Relaxed structures: SrFe2ZrO6

In SrFe2ZrO6, every Sr atom was replaced by Ca, Ba or Pb. Each began in the structure of SrFe2ZrO6, and the atoms and the lattice relaxed within its symmetry.

BaFe2ZrO6 (R3), spin-polarized, relaxed in PBE (VASP):
{"group": "R3", "cell": {"a": 5.507, "c": 14.503}, "sites": [["Ba", "3a", 0, 0, 0.5116], ["Fe", "3a", 0, 0, 0.2588], ["Fe", "3a", 0, 0, 0.7527], ["O", "9b", 0.0096, 0.3649, 0.9938], ["O", "9b", 0.1459, 0.7938, 0.8171], ["Zr", "3a", 0, 0, 0.0441]]}
